Trigonal Co3CuInSn from first principles

Co3CuInSn was built from Ni3CuInBi (P3m1; itself made from Ni2In by substitution) by replacing Ni by Co, then replacing Bi by Sn.

GPAW relaxed the cell in PBEsol, with GPAW's PBE PAW data sets, plane waves to 650 eV, Gaussian smearing of 0.1 eV. A copy was also relaxed with the machine-learned potential SevenNet-l3i5, r2SCAN (VASP) and r2SCAN-L (VASP).

Computing times, on virtual CPUs of a shared Intel Xeon server
Method | k-points | One run
PBEsol (GPAW) | 10×10×7 | 1.8 min on 6 CPUs
r2SCAN (VASP) | 10×10×7 | not given
r2SCAN-L (VASP) | 10×10×7 | not given
RPA@PBEsol (VASP) | n/a | not given
SevenNet-l3i5 | n/a | 1 s on 1 CPU
PBEsol+DMFT (w2dynamics) | 12×12×8 | not given
One run is the wall time to compute the 6-atom cell from scratch, at fixed geometry with those k-points, plus any analysis of its bands, orbitals and charges, which differs between methods. The RPA's time for a cell covers about twenty starts of its program, on the primitive cell and several k-meshes, which count as one run. DMFT's k-points and times are for primitive cells, which can have fewer atoms, and one run covers its bands and all the iterations of its loop.

The properties listed below are for a state with no moment on Co. r2SCAN-L is an orbital-free form of r2SCAN, which takes the density's Laplacian in place of the kinetic energy density. The density of states is a broadened average over interpolated bands, and can be 20% or more from the value at the Fermi level itself.

The crystal is trigonal (P3m1). Its primitive cell in POSCAR format:
Co3CuInSn
1.0
4.2069 0 0
-2.1035 3.6433 0
0 0 5.1876
Co Cu In Sn
3 1 1 1
Direct
0 0 0.4925
0.6667 0.3333 0.8289
0.3333 0.6667 0.1795
0 0 0.9927
0.3333 0.6667 0.6927
0.6667 0.3333 0.3138

Formation energy (eV/atom): PBEsol gives 0.079, SevenNet-l3i5 gives 0.098, r2SCAN gives 0.247, r2SCAN-L gives 0.187
Volume per atom (Å³): PBEsol gives 13.25, SevenNet-l3i5 gives 13.99, r2SCAN gives 13.43, r2SCAN-L gives 13.61
Density of states at E_F (states/eV per atom): PBEsol gives 0.64, r2SCAN gives 0.55, r2SCAN-L gives 0.62

It has no band gap in PBEsol, and the states at the Fermi level are mainly Co d. N12 in the program VASP disagrees on the formation energy, giving −0.067 eV/atom. Dynamical mean-field theory (PBEsol+DMFT in w2dynamics; U = 7.3 eV and J = 0.88 eV on Co d) describes the paramagnet at 600 K. Such results depend on U and J. The paramagnet is a Fermi liquid. It has a mass enhancement of 1.7 and no large unscreened d moment.

At 0 K, SevenNet-l3i5 finds almost no stiffness against one strain. In PBEsol it is unstable against its elements. The RPA's numerical error is about 5 meV per atom in a crystal with a clear gap and 15 in one without (40 in a magnetic metal), or at times three times that, so it doesn't resolve smaller differences. Its formation energies count from magnetic elements whose own energies can be 0.1 to 0.2 eV per atom off. In RPA@PBEsol (VASP), at the PBEsol geometry and so with some strain energy, this crystal's formation energy from the elements is 0.140 eV/atom.